Relaxed structures: Sn3Hg3Se2Te4

The Se and Te atoms of Sn3Hg3Se2Te4 were arranged in different patterns on the sites that they share. All patterns used one cell of 12 atoms with 6 of these sites, and the atoms and the lattice relaxed.

Sn3Hg3Se2Te4 (Cm), relaxed in r2SCAN (VASP):
{"group": "Cm", "cell": {"a": 22.634, "b": 4.348, "c": 7.429, "beta": 109.12}, "sites": [["Hg", "2a", 0.0013, 0.5, 0.5219], ["Hg", "2a", 0.1663, 0, 0.4961], ["Hg", "2a", 0.334, 0.5, 0.5172], ["Se", "2a", 0.0949, 0.5, 0.2593], ["Se", "2a", 0.2442, 0, 0.2369], ["Sn", "2a", 0.0078, 0, 0.0331], ["Sn", "2a", 0.17, 0.5, 0.0296], ["Sn", "2a", 0.331, 0, 0.0194], ["Te", "2a", 0.0825, 0, 0.7518], ["Te", "2a", 0.2524, 0.5, 0.7434], ["Te", "2a", 0.4143, 0.5, 0.2841], ["Te", "2a", 0.4225, 0, 0.7962]]}

Sn3Hg3Se2Te4 (Cm), relaxed in PBEsol (VASP):
{"group": "Cm", "cell": {"a": 22.009, "b": 4.296, "c": 7.349, "beta": 109.17}, "sites": [["Hg", "2a", 0.1678, 0, 0.8461], ["Hg", "2a", 0.3344, 0.5, 0.1621], ["Hg", "2a", 0.4958, 0, 0.5075], ["Se", "2a", 0.2506, 0.5, 0.7605], ["Se", "2a", 0.4121, 0, 0.0864], ["Sn", "2a", 0.1683, 0.5, 0.3538], ["Sn", "2a", 0.3289, 0, 0.6953], ["Sn", "2a", 0.4938, 0.5, 0.0148], ["Te", "2a", 0.0808, 0.5, 0.9364], ["Te", "2a", 0.082, 0, 0.4422], ["Te", "2a", 0.2504, 0, 0.2526], ["Te", "2a", 0.414, 0.5, 0.5892]]}

Sn3Hg3Se2Te4 (C2/m), C2/m order with 50% unlike pairs, unstable to distortion according to a learned potential, relaxed in PBEsol (VASP):
{"group": "C2/m", "cell": {"a": 22.091, "b": 4.297, "c": 7.36, "beta": 109.4}, "sites": [["Hg", "2c", 0, 0, 0.5], ["Hg", "4i", 0.1609, 0.5, 0.4783], ["Se", "4i", 0.0817, 0, 0.231], ["Sn", "2b", 0, 0.5, 0], ["Sn", "4i", 0.1651, 0, 0.0108], ["Te", "4i", 0.0821, 0.5, 0.734], ["Te", "4i", 0.2498, 0.5, 0.2563]]}

Sn3Hg3Se2Te4 (C2/m), C2/m order with 33% unlike pairs, relaxed in r2SCAN (VASP):
{"group": "C2/m", "cell": {"a": 22.217, "b": 4.32, "c": 7.502, "beta": 108.85}, "sites": [["Hg", "2c", 0, 0, 0.5], ["Hg", "4i", 0.1723, 0.5, 0.8375], ["Se", "4i", 0.2497, 0, 0.7425], ["Sn", "2b", 0, 0.5, 0], ["Sn", "4i", 0.1736, 0, 0.3395], ["Te", "4i", 0.0848, 0.5, 0.4174], ["Te", "4i", 0.0866, 0, 0.919]]}

Sn3Hg3Se2Te4 (C2/m), C2/m order with 33% unlike pairs, relaxed in PBEsol (VASP):
{"group": "C2/m", "cell": {"a": 21.919, "b": 4.294, "c": 7.363, "beta": 109.16}, "sites": [["Hg", "2c", 0, 0, 0.5], ["Hg", "4i", 0.173, 0.5, 0.8398], ["Se", "4i", 0.2499, 0, 0.749], ["Sn", "2b", 0, 0.5, 0], ["Sn", "4i", 0.1737, 0, 0.3394], ["Te", "4i", 0.0857, 0.5, 0.4216], ["Te", "4i", 0.0864, 0, 0.916]]}
